Relaxed structures: Fe3Al

The crystal structure of Fe3Al at 12 GPa was changed from Fm-3m to Pm-3m or P63/mmc. The composition was held, and the atoms and the lattice relaxed at 12 GPa within each structure's symmetry.

Fe3Al (Pm-3m), at 12 GPa, spin-polarized, relaxed in PBEsol (Quantum ESPRESSO):
{"group": "Pm-3m", "cell": {"a": 3.533}, "sites": [["Al", "1a", 0, 0, 0], ["Fe", "3c", 0, 0.5, 0.5]]}

Fe3Al (P63/mmc), at 12 GPa, spin-polarized, relaxed in PBEsol (Quantum ESPRESSO) (doubtful):
{"group": "P6_3/mmc", "cell": {"a": 5.005, "c": 4.038}, "sites": [["Al", "2d", "1/3", "2/3", 0.75], ["Fe", "6h", 0.1606, 0.3212, 0.25]]}
